Relaxed structures: K2AlInSb2

In K2AlInSb2, every Al atom was replaced by Ga or Tl. Each began in the structure of K2AlInSb2, and the atoms and the lattice relaxed within its symmetry.

K2AlInSb2 (Cm), relaxed in HSE06 (our DFT code):
{"group": "Cm", "cell": {"a": 11.387, "b": 4.535, "c": 8.198, "beta": 99.71}, "sites": [["Al", "2a", 0.1269, 0.5, 0.9586], ["In", "2a", 0.3956, 0, 0.0413], ["K", "2a", 0.1171, 0, 0.3271], ["K", "2a", 0.3725, 0.5, 0.669], ["Sb", "2a", 0.1723, 0, 0.7872], ["Sb", "2a", 0.3157, 0.5, 0.2168]]}

K2AlInSb2 (Cm), relaxed in PBEsol (VASP):
{"group": "Cm", "cell": {"a": 11.343, "b": 4.517, "c": 8.047, "beta": 99.83}, "sites": [["Al", "2a", 0.1263, 0.5, 0.9579], ["In", "2a", 0.3955, 0, 0.0415], ["K", "2a", 0.1164, 0, 0.3223], ["K", "2a", 0.3735, 0.5, 0.6744], ["Sb", "2a", 0.1718, 0, 0.7826], ["Sb", "2a", 0.3165, 0.5, 0.2213]]}

K2AlInSb2 (Cm), relaxed in r2SCAN (our DFT code):
{"group": "Cm", "cell": {"a": 11.414, "b": 4.547, "c": 8.136, "beta": 99.81}, "sites": [["Al", "2a", 0.127, 0.5, 0.9578], ["In", "2a", 0.3961, 0, 0.0418], ["K", "2a", 0.1165, 0, 0.3241], ["K", "2a", 0.3728, 0.5, 0.6726], ["Sb", "2a", 0.1719, 0, 0.7849], ["Sb", "2a", 0.3158, 0.5, 0.2188]]}

K2AlInSb2 (Cm), relaxed in LDA (our DFT code):
{"group": "Cm", "cell": {"a": 11.192, "b": 4.462, "c": 7.84, "beta": 100.08}, "sites": [["Al", "2a", 0.1256, 0.5, 0.9564], ["In", "2a", 0.3956, 0, 0.0425], ["K", "2a", 0.1165, 0, 0.3195], ["K", "2a", 0.3739, 0.5, 0.6781], ["Sb", "2a", 0.1715, 0, 0.7787], ["Sb", "2a", 0.3169, 0.5, 0.2249]]}

K2AlInSb2 (Cm), relaxed in LAK (VASP):
{"group": "Cm", "cell": {"a": 11.581, "b": 4.613, "c": 8.198, "beta": 100.17}, "sites": [["Al", "2a", 0.1274, 0.5, 0.9566], ["In", "2a", 0.3976, 0, 0.0445], ["K", "2a", 0.1169, 0, 0.3247], ["K", "2a", 0.3716, 0.5, 0.6711], ["Sb", "2a", 0.1712, 0, 0.7829], ["Sb", "2a", 0.3154, 0.5, 0.2203]]}

K2AlInSb2 (Cm), relaxed in mBEEF (VASP):
{"group": "Cm", "cell": {"a": 11.457, "b": 4.553, "c": 8.141, "beta": 100.0}, "sites": [["Al", "2a", 0.1258, 0.5, 0.9581], ["In", "2a", 0.3962, 0, 0.042], ["K", "2a", 0.1168, 0, 0.3242], ["K", "2a", 0.3726, 0.5, 0.6723], ["Sb", "2a", 0.1724, 0, 0.7889], ["Sb", "2a", 0.3161, 0.5, 0.2145]]}

K2AlInSb2 (Cm), relaxed in TPSSh (VASP):
{"group": "Cm", "cell": {"a": 11.445, "b": 4.545, "c": 8.203, "beta": 99.68}, "sites": [["Al", "2a", 0.1271, 0.5, 0.9592], ["In", "2a", 0.3959, 0, 0.0406], ["K", "2a", 0.1162, 0, 0.324], ["K", "2a", 0.373, 0.5, 0.6718], ["Sb", "2a", 0.1722, 0, 0.7874], ["Sb", "2a", 0.3157, 0.5, 0.217]]}

K2InGaSb2 (Cm), relaxed in PBEsol (VASP):
{"group": "Cm", "cell": {"a": 11.357, "b": 4.539, "c": 7.936, "beta": 99.74}, "sites": [["Ga", "2a", 0.1209, 0.5, 0.9592], ["In", "2a", 0.3945, 0, 0.0424], ["K", "2a", 0.1181, 0, 0.315], ["K", "2a", 0.3751, 0.5, 0.6776], ["Sb", "2a", 0.1731, 0, 0.7848], ["Sb", "2a", 0.3185, 0.5, 0.221]]}

K2InGaSb2 (Cm), relaxed in r2SCAN (our DFT code):
{"group": "Cm", "cell": {"a": 11.429, "b": 4.569, "c": 8.035, "beta": 99.75}, "sites": [["Ga", "2a", 0.1209, 0.5, 0.9594], ["In", "2a", 0.3945, 0, 0.0424], ["K", "2a", 0.1184, 0, 0.3166], ["K", "2a", 0.3747, 0.5, 0.6762], ["Sb", "2a", 0.1734, 0, 0.7866], ["Sb", "2a", 0.3182, 0.5, 0.2188]]}

K2InGaSb2 (Cm), relaxed in LAK (VASP):
{"group": "Cm", "cell": {"a": 11.63, "b": 4.65, "c": 8.133, "beta": 99.99}, "sites": [["Ga", "2a", 0.1222, 0.5, 0.9587], ["In", "2a", 0.3935, 0, 0.0435], ["K", "2a", 0.1188, 0, 0.319], ["K", "2a", 0.3743, 0.5, 0.6738], ["Sb", "2a", 0.173, 0, 0.7833], ["Sb", "2a", 0.3181, 0.5, 0.2216]]}

K2InGaSb2 (Cm), relaxed in TPSSh (VASP):
{"group": "Cm", "cell": {"a": 11.452, "b": 4.571, "c": 8.113, "beta": 99.62}, "sites": [["Ga", "2a", 0.1212, 0.5, 0.9598], ["In", "2a", 0.3942, 0, 0.0416], ["K", "2a", 0.1182, 0, 0.3179], ["K", "2a", 0.3747, 0.5, 0.675], ["Sb", "2a", 0.1738, 0, 0.7888], ["Sb", "2a", 0.3179, 0.5, 0.2169]]}

K2InGaSb2 (Cm), relaxed in LDA (CP2K):
{"group": "Cm", "cell": {"a": 11.239, "b": 4.484, "c": 7.72, "beta": 100.11}, "sites": [["Ga", "2a", 0.1202, 0.5, 0.9577], ["In", "2a", 0.3948, 0, 0.0436], ["K", "2a", 0.1174, 0, 0.3089], ["K", "2a", 0.3762, 0.5, 0.6845], ["Sb", "2a", 0.1725, 0, 0.7796], ["Sb", "2a", 0.3189, 0.5, 0.2258]]}

K2TlInSb2 (Cm), relaxed in PBEsol (VASP):
{"group": "Cm", "cell": {"a": 11.688, "b": 4.684, "c": 8.075, "beta": 100.31}, "sites": [["In", "2a", 0.3732, 0, 0.0478], ["K", "2a", 0.1245, 0, 0.3137], ["K", "2a", 0.3836, 0.5, 0.6857], ["Sb", "2a", 0.1819, 0, 0.7657], ["Sb", "2a", 0.3286, 0.5, 0.2347], ["Tl", "2a", 0.1082, 0.5, 0.9524]]}

K2TlInSb2 (Cm), relaxed in r2SCAN (our DFT code):
{"group": "Cm", "cell": {"a": 11.794, "b": 4.718, "c": 8.183, "beta": 100.34}, "sites": [["In", "2a", 0.3713, 0, 0.0481], ["K", "2a", 0.1258, 0, 0.3158], ["K", "2a", 0.3842, 0.5, 0.6839], ["Sb", "2a", 0.1831, 0, 0.7673], ["Sb", "2a", 0.3293, 0.5, 0.2333], ["Tl", "2a", 0.1064, 0.5, 0.9516]]}

K2TlInSb2 (Cm), relaxed in LDA (our DFT code):
{"group": "Cm", "cell": {"a": 11.521, "b": 4.62, "c": 7.834, "beta": 100.6}, "sites": [["In", "2a", 0.3753, 0, 0.0492], ["K", "2a", 0.1235, 0, 0.3076], ["K", "2a", 0.3838, 0.5, 0.6914], ["Sb", "2a", 0.1809, 0, 0.7617], ["Sb", "2a", 0.3283, 0.5, 0.2387], ["Tl", "2a", 0.1083, 0.5, 0.9514]]}

K2TlInSb2 (Cm), relaxed in LAK (VASP):
{"group": "Cm", "cell": {"a": 12.03, "b": 4.815, "c": 8.401, "beta": 100.42}, "sites": [["In", "2a", 0.3608, 0, 0.0508], ["K", "2a", 0.1298, 0, 0.3233], ["K", "2a", 0.3861, 0.5, 0.6794], ["Sb", "2a", 0.1867, 0, 0.7619], ["Sb", "2a", 0.3341, 0.5, 0.2396], ["Tl", "2a", 0.1025, 0.5, 0.945]]}

K2TlInSb2 (Cm), relaxed in mBEEF (VASP):
{"group": "Cm", "cell": {"a": 11.806, "b": 4.727, "c": 8.196, "beta": 100.34}, "sites": [["In", "2a", 0.3747, 0, 0.0474], ["K", "2a", 0.1251, 0, 0.317], ["K", "2a", 0.3822, 0.5, 0.6826], ["Sb", "2a", 0.1817, 0, 0.7735], ["Sb", "2a", 0.3277, 0.5, 0.2275], ["Tl", "2a", 0.1086, 0.5, 0.952]]}

K2TlInSb2 (Cm), relaxed in TPSSh (VASP):
{"group": "Cm", "cell": {"a": 11.811, "b": 4.721, "c": 8.282, "beta": 100.11}, "sites": [["In", "2a", 0.3697, 0, 0.0467], ["K", "2a", 0.1264, 0, 0.3183], ["K", "2a", 0.384, 0.5, 0.6817], ["Sb", "2a", 0.1835, 0, 0.7694], ["Sb", "2a", 0.3297, 0.5, 0.231], ["Tl", "2a", 0.1068, 0.5, 0.953]]}

K2TlInSb2 (Cm), held on the lattice of K2AlInSb2, relaxed in HSE06 (our DFT code):
{"group": "Cm", "cell": {"a": 11.387, "b": 4.535, "c": 8.199, "beta": 99.72}, "sites": [["In", "2a", 0.3731, 0, 0.0479], ["K", "2a", 0.1233, 0, 0.3262], ["K", "2a", 0.3857, 0.5, 0.6731], ["Sb", "2a", 0.185, 0, 0.7654], ["Sb", "2a", 0.3257, 0.5, 0.2355], ["Tl", "2a", 0.1072, 0.5, 0.9518]]}

K2TlInSb2 (Cm), held on the lattice of K2AlInSb2, relaxed in PBEsol (VASP):
{"group": "Cm", "cell": {"a": 11.344, "b": 4.517, "c": 8.047, "beta": 99.84}, "sites": [["In", "2a", 0.3735, 0, 0.048], ["K", "2a", 0.1215, 0, 0.3186], ["K", "2a", 0.3867, 0.5, 0.6807], ["Sb", "2a", 0.1841, 0, 0.7602], ["Sb", "2a", 0.3258, 0.5, 0.2402], ["Tl", "2a", 0.1085, 0.5, 0.9522]]}

K2TlInSb2 (Cm), held on the lattice of K2AlInSb2, relaxed in r2SCAN (our DFT code):
{"group": "Cm", "cell": {"a": 11.414, "b": 4.546, "c": 8.136, "beta": 99.81}, "sites": [["In", "2a", 0.3724, 0, 0.0486], ["K", "2a", 0.1227, 0, 0.3211], ["K", "2a", 0.3869, 0.5, 0.6783], ["Sb", "2a", 0.1851, 0, 0.7622], ["Sb", "2a", 0.3263, 0.5, 0.2386], ["Tl", "2a", 0.1066, 0.5, 0.9512]]}

K2TlInSb2 (Cm), held on the lattice of K2AlInSb2, relaxed in LAK (VASP):
{"group": "Cm", "cell": {"a": 11.581, "b": 4.612, "c": 8.2, "beta": 100.17}, "sites": [["In", "2a", 0.3682, 0, 0.0514], ["K", "2a", 0.1243, 0, 0.3226], ["K", "2a", 0.3881, 0.5, 0.6782], ["Sb", "2a", 0.1866, 0, 0.757], ["Sb", "2a", 0.3287, 0.5, 0.2448], ["Tl", "2a", 0.104, 0.5, 0.946]]}

K2TlInSb2 (Cm), held on the lattice of K2AlInSb2, relaxed in mBEEF (VASP):
{"group": "Cm", "cell": {"a": 11.458, "b": 4.553, "c": 8.139, "beta": 100.0}, "sites": [["In", "2a", 0.3754, 0, 0.0479], ["K", "2a", 0.1225, 0, 0.3218], ["K", "2a", 0.3849, 0.5, 0.6775], ["Sb", "2a", 0.1833, 0, 0.7681], ["Sb", "2a", 0.3254, 0.5, 0.2329], ["Tl", "2a", 0.1085, 0.5, 0.9518]]}

K2TlInSb2 (Cm), held on the lattice of K2AlInSb2, relaxed in TPSSh (VASP):
{"group": "Cm", "cell": {"a": 11.446, "b": 4.545, "c": 8.204, "beta": 99.68}, "sites": [["In", "2a", 0.3715, 0, 0.047], ["K", "2a", 0.1228, 0, 0.3225], ["K", "2a", 0.3869, 0.5, 0.6769], ["Sb", "2a", 0.1851, 0, 0.7637], ["Sb", "2a", 0.3264, 0.5, 0.2369], ["Tl", "2a", 0.1073, 0.5, 0.953]]}

K2TlInSb2 (Cm), held on the lattice of K2AlInSb2, relaxed in LDA (CP2K):
{"group": "Cm", "cell": {"a": 11.222, "b": 4.457, "c": 7.847, "beta": 100.2}, "sites": [["In", "2a", 0.3752, 0, 0.0496], ["K", "2a", 0.1196, 0, 0.3107], ["K", "2a", 0.3875, 0.5, 0.6884], ["Sb", "2a", 0.1835, 0, 0.7551], ["Sb", "2a", 0.3256, 0.5, 0.2455], ["Tl", "2a", 0.1086, 0.5, 0.9507]]}
